Relaxed structures: HfC

Shear strain was applied to HfC between [001] and [110]. The strain is the decrease of the right angle between them, in hundredths of a radian. Only the atoms relaxed in the strained cells.

HfC (Fm-3m), +1.5% shear strain between [001] and [110], relaxed in PBEsol (our DFT code):
{"group": "C2/m", "cell": {"a": 5.602, "b": 3.258, "c": 3.258, "beta": 124.69}, "sites": [["C", "2d", 0, 0.5, 0.5], ["Hf", "2a", 0, 0, 0]]}

HfC (Fm-3m), +1.5% shear strain between [001] and [110], relaxed in LDA (VASP):
{"group": "C2/m", "cell": {"a": 5.568, "b": 3.237, "c": 3.237, "beta": 124.69}, "sites": [["C", "2d", 0, 0.5, 0.5], ["Hf", "2a", 0, 0, 0]]}

HfC (Fm-3m), +1.5% shear strain between [001] and [110], relaxed in r2SCAN (our DFT code):
{"group": "C2/m", "cell": {"a": 5.643, "b": 3.281, "c": 3.281, "beta": 124.69}, "sites": [["C", "2d", 0, 0.5, 0.5], ["Hf", "2a", 0, 0, 0]]}

HfC (Fm-3m), +1.5% shear strain between [001] and [110], relaxed in PBE (CP2K):
{"group": "C2/m", "cell": {"a": 5.641, "b": 3.28, "c": 3.28, "beta": 124.69}, "sites": [["C", "2d", 0, 0.5, 0.5], ["Hf", "2a", 0, 0, 0]]}

HfC (Fm-3m), +3% shear strain between [001] and [110], relaxed in PBEsol (our DFT code):
{"group": "C2/m", "cell": {"a": 5.562, "b": 3.258, "c": 3.258, "beta": 124.11}, "sites": [["C", "2d", 0, 0.5, 0.5], ["Hf", "2a", 0, 0, 0]]}

HfC (Fm-3m), +3% shear strain between [001] and [110], relaxed in LDA (VASP):
{"group": "C2/m", "cell": {"a": 5.528, "b": 3.237, "c": 3.238, "beta": 124.11}, "sites": [["C", "2d", 0, 0.5, 0.5], ["Hf", "2a", 0, 0, 0]]}

HfC (Fm-3m), +3% shear strain between [001] and [110], relaxed in r2SCAN (our DFT code):
{"group": "C2/m", "cell": {"a": 5.603, "b": 3.281, "c": 3.282, "beta": 124.11}, "sites": [["C", "2d", 0, 0.5, 0.5], ["Hf", "2a", 0, 0, 0]]}

HfC (Fm-3m), +3% shear strain between [001] and [110], relaxed in PBE (CP2K):
{"group": "C2/m", "cell": {"a": 5.601, "b": 3.28, "c": 3.281, "beta": 124.11}, "sites": [["C", "2d", 0, 0.5, 0.5], ["Hf", "2a", 0, 0, 0]]}

HfC (Fm-3m), +4.5% shear strain between [001] and [110], relaxed in PBEsol (our DFT code):
{"group": "C2/m", "cell": {"a": 5.523, "b": 3.258, "c": 3.258, "beta": 123.54}, "sites": [["C", "2d", 0, 0.5, 0.5], ["Hf", "2a", 0, 0, 0]]}

HfC (Fm-3m), +4.5% shear strain between [001] and [110], relaxed in LDA (VASP):
{"group": "C2/m", "cell": {"a": 5.489, "b": 3.237, "c": 3.238, "beta": 123.54}, "sites": [["C", "2d", 0, 0.5, 0.5], ["Hf", "2a", 0, 0, 0]]}

HfC (Fm-3m), +4.5% shear strain between [001] and [110], relaxed in r2SCAN (our DFT code):
{"group": "C2/m", "cell": {"a": 5.563, "b": 3.281, "c": 3.282, "beta": 123.54}, "sites": [["C", "2d", 0, 0.5, 0.5], ["Hf", "2a", 0, 0, 0]]}

HfC (Fm-3m), +4.5% shear strain between [001] and [110], relaxed in PBE (CP2K):
{"group": "C2/m", "cell": {"a": 5.561, "b": 3.28, "c": 3.281, "beta": 123.54}, "sites": [["C", "2d", 0, 0.5, 0.5], ["Hf", "2a", 0, 0, 0]]}
